Relaxed structures: Rb2CsKAg4S4

Biaxial strain was applied to Rb2CsKAg4S4 in the (100) plane. Positive strain is tensile. Indices refer to the conventional cell of the ordered crystal (C2/m). On the hexagonal axes of the simpler crystal in which Cs and K aren't told apart, (100) is of the type {0001}. The atoms and the rest of the lattice relaxed, so that the only stress is the imposed one.

Rb2CsKAg4S4 (C2/m), relaxed in HISS:
{"group": "C2/m", "cell": {"a": 21.058, "b": 4.383, "c": 7.624, "beta": 110.88}, "sites": [["Ag", "4i", 0.1258, 0, 0.7935], ["Ag", "4i", 0.1258, 0.5, 0.2957], ["Cs", "2a", 0, 0, 0], ["K", "2d", 0, 0.5, 0.5], ["Rb", "4i", 0.2497, 0.5, 0.7501], ["S", "4i", 0.1229, 0, 0.4608], ["S", "4i", 0.1295, 0.5, 0.964]]}

Rb2CsKAg4S4 (C2/m), -1% biaxial strain in the (100) plane, relaxed in HSE06:
{"group": "C2/m", "cell": {"a": 21.309, "b": 4.349, "c": 7.565, "beta": 110.36}, "sites": [["Ag", "4i", 0.1257, 0.5, 0.296], ["Ag", "4i", 0.1257, 0, 0.7939], ["Cs", "2a", 0, 0, 0], ["K", "2d", 0, 0.5, 0.5], ["Rb", "4i", 0.2497, 0.5, 0.7499], ["S", "4i", 0.1221, 0, 0.4606], ["S", "4i", 0.13, 0.5, 0.9654]]}

Rb2CsKAg4S4 (C2/m), -1% biaxial strain in the (100) plane, relaxed in PBEsol:
{"group": "C2/m", "cell": {"a": 21.022, "b": 4.263, "c": 7.411, "beta": 110.21}, "sites": [["Ag", "4i", 0.1253, 0.5, 0.2951], ["Ag", "4i", 0.1257, 0, 0.7941], ["Cs", "2a", 0, 0, 0], ["K", "2d", 0, 0.5, 0.5], ["Rb", "4i", 0.2497, 0.5, 0.7486], ["S", "4i", 0.1223, 0, 0.4607], ["S", "4i", 0.13, 0.5, 0.9652]]}

Rb2CsKAg4S4 (C2/m), -1% biaxial strain in the (100) plane, relaxed in r2SCAN:
{"group": "C2/m", "cell": {"a": 21.103, "b": 4.336, "c": 7.545, "beta": 110.46}, "sites": [["Ag", "4i", 0.1257, 0.5, 0.2957], ["Ag", "4i", 0.126, 0, 0.7945], ["Cs", "2a", 0, 0, 0], ["K", "2d", 0, 0.5, 0.5], ["Rb", "4i", 0.2496, 0.5, 0.7481], ["S", "4i", 0.122, 0, 0.4612], ["S", "4i", 0.1307, 0.5, 0.9659]]}

Rb2CsKAg4S4 (C2/m), +1% biaxial strain in the (100) plane, relaxed in HSE06:
{"group": "C2/m", "cell": {"a": 21.137, "b": 4.437, "c": 7.718, "beta": 111.13}, "sites": [["Ag", "4i", 0.1257, 0, 0.7926], ["Ag", "4i", 0.1258, 0.5, 0.2956], ["Cs", "2a", 0, 0, 0], ["K", "2d", 0, 0.5, 0.5], ["Rb", "4i", 0.2498, 0.5, 0.7509], ["S", "4i", 0.1232, 0, 0.4608], ["S", "4i", 0.1289, 0.5, 0.9628]]}

Rb2CsKAg4S4 (C2/m), +1% biaxial strain in the (100) plane, relaxed in PBEsol:
{"group": "C2/m", "cell": {"a": 20.826, "b": 4.35, "c": 7.561, "beta": 111.02}, "sites": [["Ag", "4i", 0.1254, 0.5, 0.2945], ["Ag", "4i", 0.1257, 0, 0.7928], ["Cs", "2a", 0, 0, 0], ["K", "2d", 0, 0.5, 0.5], ["Rb", "4i", 0.2499, 0.5, 0.7497], ["S", "4i", 0.1234, 0, 0.4609], ["S", "4i", 0.1288, 0.5, 0.9624]]}

Rb2CsKAg4S4 (C2/m), +1% biaxial strain in the (100) plane, relaxed in r2SCAN:
{"group": "C2/m", "cell": {"a": 20.899, "b": 4.424, "c": 7.698, "beta": 111.3}, "sites": [["Ag", "4i", 0.1259, 0.5, 0.2953], ["Ag", "4i", 0.126, 0, 0.7932], ["Cs", "2a", 0, 0, 0], ["K", "2d", 0, 0.5, 0.5], ["Rb", "4i", 0.2498, 0.5, 0.7494], ["S", "4i", 0.1232, 0, 0.4615], ["S", "4i", 0.1295, 0.5, 0.9631]]}

Rb2CsKAg4S4 (C2/m), +2% biaxial strain in the (100) plane, relaxed in HSE06:
{"group": "C2/m", "cell": {"a": 21.047, "b": 4.481, "c": 7.794, "beta": 111.5}, "sites": [["Ag", "4i", 0.1257, 0, 0.7922], ["Ag", "4i", 0.1259, 0.5, 0.2957], ["Cs", "2a", 0, 0, 0], ["K", "2d", 0, 0.5, 0.5], ["Rb", "4i", 0.2499, 0.5, 0.7513], ["S", "4i", 0.1236, 0, 0.461], ["S", "4i", 0.1286, 0.5, 0.9619]]}

Rb2CsKAg4S4 (C2/m), +2% biaxial strain in the (100) plane, relaxed in PBEsol:
{"group": "C2/m", "cell": {"a": 20.724, "b": 4.393, "c": 7.636, "beta": 111.4}, "sites": [["Ag", "4i", 0.1255, 0.5, 0.2945], ["Ag", "4i", 0.1257, 0, 0.7924], ["Cs", "2a", 0, 0, 0], ["K", "2d", 0, 0.5, 0.5], ["Rb", "4i", 0.25, 0.5, 0.7501], ["S", "4i", 0.1237, 0, 0.4611], ["S", "4i", 0.1285, 0.5, 0.9615]]}

Rb2CsKAg4S4 (C2/m), +2% biaxial strain in the (100) plane, relaxed in r2SCAN:
{"group": "C2/m", "cell": {"a": 20.79, "b": 4.467, "c": 7.774, "beta": 111.7}, "sites": [["Ag", "4i", 0.1259, 0.5, 0.2953], ["Ag", "4i", 0.126, 0, 0.7927], ["Cs", "2a", 0, 0, 0], ["K", "2d", 0, 0.5, 0.5], ["Rb", "4i", 0.2498, 0.5, 0.7499], ["S", "4i", 0.1235, 0, 0.4616], ["S", "4i", 0.1292, 0.5, 0.9621]]}

Rb2CsKAg4S4 (C2/m), +2% biaxial strain in the (100) plane, relaxed in HISS:
{"group": "C2/m", "cell": {"a": 20.871, "b": 4.471, "c": 7.777, "beta": 111.64}, "sites": [["Ag", "4i", 0.1258, 0, 0.7925], ["Ag", "4i", 0.126, 0.5, 0.2956], ["Cs", "2a", 0, 0, 0], ["K", "2d", 0, 0.5, 0.5], ["Rb", "4i", 0.2499, 0.5, 0.751], ["S", "4i", 0.1237, 0, 0.461], ["S", "4i", 0.1287, 0.5, 0.962]]}

Rb2CsKAg4S4 (C2/m), +2% biaxial strain in the (100) plane, other dimensions held, relaxed in HSE06:
{"group": "C2/m", "cell": {"a": 21.279, "b": 4.481, "c": 7.794, "beta": 111.13}, "sites": [["Ag", "4i", 0.1257, 0, 0.7924], ["Ag", "4i", 0.1258, 0.5, 0.2958], ["Cs", "2a", 0, 0, 0], ["K", "2d", 0, 0.5, 0.5], ["Rb", "4i", 0.2499, 0.5, 0.7515], ["S", "4i", 0.1234, 0, 0.4609], ["S", "4i", 0.1287, 0.5, 0.9624]]}

Rb2CsKAg4S4 (C2/m), +2% biaxial strain in the (100) plane, other dimensions held, relaxed in PBEsol:
{"group": "C2/m", "cell": {"a": 20.979, "b": 4.393, "c": 7.636, "beta": 111.0}, "sites": [["Ag", "4i", 0.1255, 0.5, 0.2946], ["Ag", "4i", 0.1257, 0, 0.7926], ["Cs", "2a", 0, 0, 0], ["K", "2d", 0, 0.5, 0.5], ["Rb", "4i", 0.25, 0.5, 0.7504], ["S", "4i", 0.1236, 0, 0.461], ["S", "4i", 0.1285, 0.5, 0.9619]]}

Rb2CsKAg4S4 (C2/m), +2% biaxial strain in the (100) plane, other dimensions held, relaxed in r2SCAN:
{"group": "C2/m", "cell": {"a": 21.055, "b": 4.467, "c": 7.774, "beta": 111.27}, "sites": [["Ag", "4i", 0.1259, 0.5, 0.2954], ["Ag", "4i", 0.126, 0, 0.793], ["Cs", "2a", 0, 0, 0], ["K", "2d", 0, 0.5, 0.5], ["Rb", "4i", 0.2498, 0.5, 0.7501], ["S", "4i", 0.1234, 0, 0.4615], ["S", "4i", 0.1292, 0.5, 0.9627]]}
